Relaxed structures: Ti4C3Bi

The amount of N in Ti4C3Bi was varied, by putting it in place of one C atom (site 1 of 2) in cells of 64 and 16 atoms. In each cell the atoms and the lattice relaxed.

Ti4C3Bi (P63/mmc), relaxed in WC (GPAW):
{"group": "P6_3/mmc", "cell": {"a": 3.156, "c": 23.489}, "sites": [["Bi", "2c", "1/3", "2/3", 0.25], ["C", "2a", 0, 0, 0], ["C", "4f", "1/3", "2/3", 0.6058], ["Ti", "4e", 0, 0, 0.1486], ["Ti", "4f", "1/3", "2/3", 0.0497]]}

N substituting for C (site 1 of 2) in Ti4C3Bi (P63/mmc), 4.17% N, relaxed in r2SCAN (our DFT code):
{"group": "P-3m1", "cell": {"a": 6.343, "c": 23.665}, "sites": [["Bi", "2d", "1/3", "2/3", 0.7503], ["Bi", "6i", 0.1667, 0.3335, 0.2497], ["C", "1b", 0, 0, 0.5], ["C", "2d", "1/3", "2/3", 0.1054], ["C", "2d", "1/3", "2/3", 0.3937], ["C", "3e", 0, 0.5, 0], ["C", "3f", 0, 0.5, 0.5], ["C", "6i", 0.1661, 0.3323, 0.8945], ["C", "6i", 0.1667, 0.3333, 0.6063], ["N", "1a", 0, 0, 0], ["Ti", "2c", 0, 0, 0.1483], ["Ti", "2c", 0, 0, 0.3516], ["Ti", "2d", "1/3", "2/3", 0.5496], ["Ti", "2d", "1/3", "2/3", 0.9506], ["Ti", "6i", 0, 0.5, 0.6484], ["Ti", "6i", 0.0005, 0.5002, 0.1477], ["Ti", "6i", 0.1664, 0.3327, 0.0494], ["Ti", "6i", 0.1667, 0.3333, 0.4504]]}

N substituting for C (site 1 of 2) in Ti4C3Bi (P63/mmc), 4.17% N, relaxed in PBEsol (our DFT code):
{"group": "P-3m1", "cell": {"a": 6.295, "c": 23.449}, "sites": [["Bi", "2d", "1/3", "2/3", 0.7503], ["Bi", "6i", 0.1667, 0.3334, 0.2497], ["C", "1b", 0, 0, 0.5], ["C", "2d", "1/3", "2/3", 0.1049], ["C", "2d", "1/3", "2/3", 0.3943], ["C", "3e", 0, 0.5, 0], ["C", "3f", 0, 0.5, 0.5], ["C", "6i", 0.1662, 0.3324, 0.895], ["C", "6i", 0.1667, 0.3333, 0.6057], ["N", "1a", 0, 0, 0], ["Ti", "2c", 0, 0, 0.1485], ["Ti", "2c", 0, 0, 0.3515], ["Ti", "2d", "1/3", "2/3", 0.5497], ["Ti", "2d", "1/3", "2/3", 0.9505], ["Ti", "6i", 0, 0.5, 0.6485], ["Ti", "6i", 0.0006, 0.5003, 0.1478], ["Ti", "6i", 0.166, 0.3321, 0.0494], ["Ti", "6i", 0.1667, 0.3333, 0.4503]]}

N substituting for C (site 1 of 2) in Ti4C3Bi (P63/mmc), 4.17% N, relaxed in HSE06 (our DFT code):
{"group": "P-3m1", "cell": {"a": 6.301, "c": 23.555}, "sites": [["Bi", "2d", "1/3", "2/3", 0.7503], ["Bi", "6i", 0.1667, 0.3335, 0.2496], ["C", "1b", 0, 0, 0.5], ["C", "2d", "1/3", "2/3", 0.1053], ["C", "2d", "1/3", "2/3", 0.3938], ["C", "3e", 0, 0.5, 0], ["C", "3f", 0, 0.5, 0.5], ["C", "6i", 0.1662, 0.3323, 0.8946], ["C", "6i", 0.1666, 0.3333, 0.6062], ["N", "1a", 0, 0, 0], ["Ti", "2c", 0, 0, 0.1483], ["Ti", "2c", 0, 0, 0.3515], ["Ti", "2d", "1/3", "2/3", 0.5496], ["Ti", "2d", "1/3", "2/3", 0.9506], ["Ti", "6i", 0.0001, 0.5, 0.6485], ["Ti", "6i", 0.0005, 0.5002, 0.1477], ["Ti", "6i", 0.1664, 0.3328, 0.0494], ["Ti", "6i", 0.1667, 0.3334, 0.4504]]}

N substituting for C (site 1 of 2) in Ti4C3Bi (P63/mmc), 16.7% N, relaxed in r2SCAN (our DFT code):
16
Lattice="3.1592 0 0 -1.5796 2.7359 0 0 0 23.705" pbc="T T T"
N 0 0 0
Ti 0 1.824 1.185
C 1.58 0.912 2.453
Ti 0 0 3.487
Bi 0 1.824 5.91
Ti 0 0 8.332
C 1.58 0.912 9.335
Ti 0 1.824 10.676
C 0 0 11.852
Ti 1.58 0.912 13.029
C 0 1.824 14.37
Ti 0 0 15.373
Bi 1.58 0.912 17.795
Ti 0 0 20.218
C 0 1.824 21.252
Ti 1.58 0.912 22.52

N substituting for C (site 1 of 2) in Ti4C3Bi (P63/mmc), 16.7% N, relaxed in PBEsol (our DFT code):
16
Lattice="3.1359 0 0 -1.568 2.7158 0 0 0 23.4843" pbc="T T T"
N 0 0 0
Ti 0 1.811 1.165
C 1.568 0.905 2.425
Ti 0 0 3.457
Bi 0 1.811 5.857
Ti 0 0 8.25
C 1.568 0.905 9.261
Ti 0 1.811 10.575
C 0 0 11.742
Ti 1.568 0.905 12.91
C 0 1.811 14.224
Ti 0 0 15.234
Bi 1.568 0.905 17.628
Ti 0 0 20.027
C 0 1.811 21.059
Ti 1.568 0.905 22.319

N substituting for C (site 1 of 2) in Ti4C3Bi (P63/mmc), 16.7% N, relaxed in WC (GPAW):
16
Lattice="3.1432 0 0 -1.5716 2.7221 0 0 0 23.5095" pbc="T T T"
N 0 0 0
Ti 0 1.815 1.169
C 1.572 0.907 2.432
Ti 0 0 3.465
Bi 0 1.815 5.864
Ti 0 0 8.255
C 1.572 0.907 9.266
Ti 0 1.815 10.584
C 0 0 11.755
Ti 1.572 0.907 12.925
C 0 1.815 14.243
Ti 0 0 15.255
Bi 1.572 0.907 17.645
Ti 0 0 20.044
C 0 1.815 21.077
Ti 1.572 0.907 22.34

N substituting for C (site 1 of 2) in Ti4C3Bi (P63/mmc), 16.7% N, relaxed in HSE06 (our DFT code):
16
Lattice="3.1355 0 0 -1.5677 2.7154 0 0 0 23.5932" pbc="T T T"
N 0 0 0
Ti 0 1.81 1.205
C 1.568 0.905 2.444
Ti 0 0 3.493
Bi 0 1.81 5.894
Ti 0 0 8.284
C 1.568 0.905 9.293
Ti 0 1.81 10.623
C 0 0 11.797
Ti 1.568 0.905 12.97
C 0 1.81 14.3
Ti 0 0 15.309
Bi 1.568 0.905 17.699
Ti 0 0 20.1
C 0 1.81 21.15
Ti 1.568 0.905 22.388
